Relaxed structures: Ti2Pd3

In Ti2Pd3, one Pd atom in 18 (next to 7 Pd and 5 Ti) was replaced by Mg or Al. All runs used one cell of 30 atoms, in which the atoms and the lattice relaxed.

Ti2Pd3 (C2/m), relaxed in HSEsol:
{"group": "C2/m", "cell": {"a": 4.618, "b": 14.189, "c": 4.563, "beta": 92.24}, "sites": [["Pd", "4i", 0.2085, 0.5, 0.7695], ["Pd", "8j", 0.2253, 0.3056, 0.7502], ["Ti", "8j", 0.2344, 0.1086, 0.7478]]}

Mg substituting for Pd (next to 7 Pd and 5 Ti) in Ti2Pd3 (C2/m), 1 in 18, relaxed in PBEsol:
30
Lattice="0.0177 4.717 4.5555 -7.0784 -2.3784 4.5484 7.0632 -2.327 4.5508" pbc="T T T"
Ti 1.413 -1.006 3.322
Ti -1.575 -1.055 3.406
Pd -4.322 -0.959 3.371
Pd 4.304 -0.973 3.45
Pd 0.002 1.461 3.444
Pd -2.751 -1.385 5.685
Pd 0.098 -1.406 5.677
Mg 2.944 -1.401 5.666
Ti -5.495 -1.305 5.683
Ti 5.756 -1.296 5.701
Pd 4.313 0.943 5.707
Pd -4.283 0.954 5.699
Ti -1.522 1.039 5.684
Ti 1.478 1.114 5.698
Pd -0.005 3.283 5.675
Pd -0.008 -3.247 7.936
Pd 4.274 -0.943 7.927
Pd -4.312 -1.025 7.999
Ti -1.555 -1.05 7.972
Ti 1.453 -1.02 8.028
Ti -5.542 1.286 7.993
Ti 5.515 1.34 7.964
Pd -2.783 1.383 7.965
Pd 2.723 1.409 7.971
Pd -0.034 1.453 7.967
Ti 1.445 0.962 10.247
Pd 4.288 0.994 10.227
Ti -1.525 1.063 10.239
Pd 0.014 -1.401 10.268
Pd -4.272 0.962 10.251

Mg substituting for Pd (next to 7 Pd and 5 Ti) in Ti2Pd3 (C2/m), 1 in 18, relaxed in r2SCAN:
30
Lattice="0.0128 4.7212 4.5938 -7.1705 -2.3739 4.5877 7.1587 -2.3362 4.5886" pbc="T T T"
Ti -1.6 -1.079 3.437
Pd -4.391 -0.991 3.394
Ti 1.43 -1.037 3.352
Pd 4.373 -1.017 3.488
Pd -0.006 1.448 3.477
Pd 0.138 -1.401 5.727
Mg 2.994 -1.369 5.712
Ti -5.558 -1.273 5.732
Pd -2.772 -1.342 5.735
Ti 5.832 -1.285 5.749
Pd -4.353 1.002 5.746
Ti -1.557 1.073 5.732
Ti 1.494 1.134 5.745
Pd -0.009 3.294 5.721
Pd 4.379 0.972 5.756
Pd -0.01 -3.262 8.004
Ti -1.579 -1.074 8.042
Pd 4.342 -0.979 7.984
Pd -2.817 1.346 8.033
Ti 5.589 1.31 8.027
Pd -0.048 1.438 8.028
Pd 2.737 1.365 8.039
Pd -4.386 -1.07 8.072
Ti 1.474 -1.049 8.093
Ti -5.613 1.266 8.062
Pd -4.345 1.009 10.342
Ti 1.457 0.989 10.333
Pd 4.359 1.042 10.309
Ti -1.555 1.097 10.325
Pd 0.018 -1.391 10.359

Mg substituting for Pd (next to 7 Pd and 5 Ti) in Ti2Pd3 (C2/m), 1 in 18, relaxed in HSE06:
30
Lattice="0.0121 4.6724 4.571 -7.2037 -2.3691 4.5867 7.1977 -2.3393 4.5928" pbc="T T T"
Ti -1.611 -1.111 3.434
Ti 1.43 -1.065 3.357
Pd -4.419 -1.035 3.391
Pd 4.409 -1.07 3.493
Pd -0.006 1.422 3.454
Pd 0.163 -1.418 5.747
Ti -5.579 -1.25 5.73
Pd -2.775 -1.307 5.731
Mg 3.011 -1.332 5.71
Ti 5.862 -1.283 5.744
Pd -4.382 1.022 5.734
Pd 4.415 0.983 5.747
Ti -1.572 1.079 5.714
Ti 1.5 1.131 5.728
Pd -0.014 3.247 5.711
Pd -0.005 -3.277 7.998
Ti -1.584 -1.123 8.034
Pd 4.378 -1.036 7.969
Ti -5.637 1.211 8.046
Ti 5.626 1.242 8.013
Pd -2.818 1.265 8.016
Pd 2.736 1.283 8.018
Pd -0.05 1.392 7.994
Pd -4.414 -1.133 8.064
Ti 1.482 -1.094 8.088
Pd -4.381 1.019 10.324
Ti 1.467 0.972 10.311
Ti -1.561 1.085 10.307
Pd 4.392 1.053 10.285
Pd 0.029 -1.413 10.363

Mg substituting for Pd (next to 7 Pd and 5 Ti) in Ti2Pd3 (C2/m), 1 in 18, relaxed in HSEsol:
30
Lattice="0.0159 4.6443 4.5278 -7.1147 -2.3619 4.5446 7.1072 -2.3227 4.5529" pbc="T T T"
Ti 1.413 -1.043 3.325
Ti -1.588 -1.094 3.403
Pd -4.356 -1.013 3.364
Pd -0.001 1.427 3.415
Pd 4.346 -1.04 3.46
Pd 0.141 -1.418 5.699
Ti -5.506 -1.262 5.678
Pd -2.746 -1.327 5.678
Mg 2.968 -1.348 5.658
Ti 5.786 -1.283 5.695
Pd -4.319 0.988 5.682
Pd 4.354 0.958 5.695
Ti -1.544 1.054 5.659
Ti 1.487 1.114 5.674
Pd -0.01 3.222 5.657
Pd -0.004 -3.258 7.927
Pd 4.316 -1.012 7.9
Ti 5.552 1.249 7.942
Pd -2.784 1.278 7.94
Pd 2.713 1.296 7.944
Pd -0.042 1.391 7.922
Pd -4.348 -1.105 7.987
Ti -1.564 -1.108 7.96
Ti 1.464 -1.077 8.017
Ti -5.564 1.213 7.973
Pd -4.313 0.983 10.229
Ti 1.455 0.951 10.218
Pd 4.331 1.018 10.195
Ti -1.539 1.058 10.211
Pd 0.027 -1.415 10.272

Al substituting for Pd (next to 7 Pd and 5 Ti) in Ti2Pd3 (C2/m), 1 in 18, relaxed in PBEsol:
30
Lattice="0.0084 4.7094 4.5479 -7.0396 -2.3708 4.5514 7.0329 -2.347 4.5531" pbc="T T T"
Ti 1.437 -1.016 3.334
Ti -1.535 -1.057 3.423
Pd -4.304 -0.96 3.386
Pd -0.013 1.448 3.439
Pd 4.241 -0.981 3.506
Pd -2.723 -1.385 5.691
Pd 0.16 -1.448 5.681
Al 2.915 -1.412 5.672
Ti -5.465 -1.303 5.688
Ti 5.708 -1.332 5.696
Pd 4.252 0.883 5.699
Pd -4.251 0.973 5.684
Ti -1.523 1.053 5.677
Ti 1.477 1.068 5.687
Pd -0.009 3.268 5.671
Pd -0.023 -3.264 7.943
Pd 4.223 -0.967 7.875
Ti 5.498 1.308 7.947
Pd -4.284 -0.992 7.982
Ti -1.536 -1.047 7.973
Ti 1.457 -1.041 8.012
Ti -5.523 1.29 7.993
Pd -2.769 1.393 7.961
Pd -0.034 1.429 7.955
Pd 2.712 1.405 7.974
Ti 1.449 0.946 10.247
Ti -1.529 1.049 10.244
Pd 4.256 1.046 10.226
Pd 0.007 -1.423 10.265
Pd -4.245 0.943 10.254

Al substituting for Pd (next to 7 Pd and 5 Ti) in Ti2Pd3 (C2/m), 1 in 18, relaxed in r2SCAN:
30
Lattice="0.0023 4.7159 4.5871 -7.1254 -2.3649 4.5906 7.1226 -2.3573 4.59" pbc="T T T"
Pd -4.369 -0.996 3.411
Ti 1.46 -1.05 3.363
Ti -1.558 -1.08 3.452
Pd 4.303 -1.025 3.548
Pd -0.026 1.433 3.475
Pd 0.204 -1.436 5.726
Al 2.955 -1.379 5.721
Ti -5.525 -1.272 5.735
Pd -2.744 -1.343 5.739
Ti 5.777 -1.317 5.743
Pd 4.31 0.905 5.748
Pd -4.315 1.021 5.731
Ti -1.558 1.087 5.727
Ti 1.493 1.091 5.735
Pd -0.012 3.283 5.719
Pd 4.284 -1.005 7.929
Pd -0.027 -3.275 8.005
Ti -1.562 -1.068 8.042
Ti 5.565 1.283 8.011
Pd -2.8 1.36 8.03
Pd -0.045 1.416 8.018
Pd 2.725 1.363 8.042
Ti 1.48 -1.069 8.078
Pd -4.355 -1.031 8.051
Ti -5.59 1.272 8.062
Pd -4.309 0.987 10.343
Ti 1.464 0.973 10.334
Ti -1.558 1.087 10.332
Pd 4.319 1.1 10.309
Pd 0.009 -1.411 10.356

Al substituting for Pd (next to 7 Pd and 5 Ti) in Ti2Pd3 (C2/m), 1 in 18, relaxed in HSE06:
30
Lattice="-0.0014 4.6818 4.5806 -7.1511 -2.3467 4.589 7.1511 -2.3497 4.5874" pbc="T T T"
Ti -1.567 -1.099 3.448
Ti 1.464 -1.072 3.357
Pd -4.392 -1.033 3.411
Pd -0.033 1.412 3.477
Pd 4.328 -1.069 3.56
Pd 0.237 -1.435 5.724
Pd -2.746 -1.295 5.736
Al 2.964 -1.325 5.718
Ti 5.799 -1.294 5.74
Ti -5.54 -1.236 5.733
Pd 4.336 0.922 5.743
Pd -4.34 1.049 5.731
Ti -1.579 1.11 5.721
Ti 1.492 1.113 5.727
Pd -0.021 3.26 5.715
Pd 4.305 -1.042 7.912
Pd -0.024 -3.261 7.999
Pd -4.383 -1.07 8.047
Ti -1.57 -1.091 8.036
Ti 5.585 1.241 8.003
Pd -2.799 1.304 8.024
Pd 2.718 1.301 8.028
Pd -0.049 1.392 7.998
Ti 1.486 -1.092 8.077
Ti -5.61 1.238 8.056
Pd -4.338 1.024 10.333
Ti 1.472 0.98 10.323
Ti -1.565 1.108 10.326
Pd 4.334 1.146 10.294
Pd 0.014 -1.404 10.36

Al substituting for Pd (next to 7 Pd and 5 Ti) in Ti2Pd3 (C2/m), 1 in 18, relaxed in HSEsol:
30
Lattice="0.0016 4.6535 4.5354 -7.067 -2.3397 4.5462 7.0659 -2.3352 4.5466" pbc="T T T"
Ti 1.445 -1.051 3.325
Ti -1.548 -1.083 3.416
Pd -4.334 -1.008 3.379
Pd -0.026 1.413 3.438
Pd 4.273 -1.039 3.52
Pd 0.212 -1.441 5.672
Pd -2.72 -1.315 5.681
Al 2.926 -1.344 5.665
Ti 5.731 -1.299 5.688
Ti -5.472 -1.246 5.68
Pd 4.28 0.9 5.69
Pd -4.283 1.017 5.677
Ti -1.553 1.085 5.666
Ti 1.479 1.093 5.673
Pd -0.018 3.231 5.661
Pd 4.249 -1.018 7.846
Pd -0.022 -3.241 7.927
Ti 5.519 1.245 7.928
Pd -2.769 1.317 7.946
Pd -0.042 1.392 7.924
Ti -1.551 -1.078 7.961
Ti 1.466 -1.076 8.003
Pd -4.32 -1.046 7.972
Ti -5.542 1.238 7.981
Pd 2.697 1.316 7.953
Pd -4.277 0.989 10.235
Ti 1.454 0.956 10.226
Ti -1.544 1.08 10.226
Pd 4.281 1.103 10.199
Pd 0.013 -1.411 10.263
